Relaxed structures: ZrO2

One point defect at a time was put into ZrO2: O vacancy (3-fold site); O vacancy (4-fold site); Zr vacancy. The perfect cell has 24 atoms. Its lattice was held, and the atoms relaxed.

A neutral O vacancy (3-fold site) in ZrO2 (Pca21), 24-atom cell, relaxed in PBEsol:
23
Lattice="0 5.0502 5.0704 0 -5.0502 5.0704 5.2561 -5.0502 0" pbc="T T T"
O 4.601 -5.406 1.91
O 3.838 -2.724 2.485
O 1.245 -2.32 2.468
Zr 5.124 -6.365 3.741
Zr 2.462 -3.712 3.807
Zr 5.088 -1.366 3.755
Zr 2.474 1.359 3.78
O 3.336 -5.409 4.467
O 0.681 -4.692 4.455
O 3.319 -0.363 4.469
O 0.702 0.386 4.472
O 4.042 -7.743 5.016
O 4.046 -2.716 5.021
O 1.397 -2.299 5.007
O 1.403 2.739 5.019
Zr 2.795 -6.415 6.302
Zr 0.144 -3.702 6.267
Zr 2.794 -1.374 6.294
Zr 0.175 1.354 6.312
O 4.497 -5.376 7.024
O 1.91 0.311 7.026
O 3.857 -2.712 7.554
O 1.215 -2.412 7.551

A neutral Zr vacancy in ZrO2 (Pca21), 24-atom cell, spin-polarized, relaxed in PBEsol:
23
Lattice="0 5.0502 5.0704 0 -5.0502 5.0704 5.2561 -5.0502 0" pbc="T T T"
Zr 2.729 -1.468 1.232
O 4.578 -5.655 2.073
O 1.2 -2.186 2.54
O 3.735 -2.633 2.621
Zr 5.031 -1.47 3.69
Zr 2.473 -3.669 3.819
Zr 2.415 1.385 3.845
Zr 5.072 -6.468 4.008
O 3.224 -5.421 4.449
O 3.427 -0.33 4.506
O 0.723 0.347 4.524
O 3.828 -7.781 5.043
O 1.42 -2.342 5.023
O 3.999 -2.78 5.116
O 1.233 2.763 5.088
Zr 2.767 -1.437 6.303
Zr 0.161 1.364 6.428
O 4.558 -5.55 6.734
O 2.05 0.469 6.906
O 2.387 -4.631 7.04
O 3.931 -2.684 7.61
O 1.393 -2.168 7.675
O 0.575 0.493 8.632
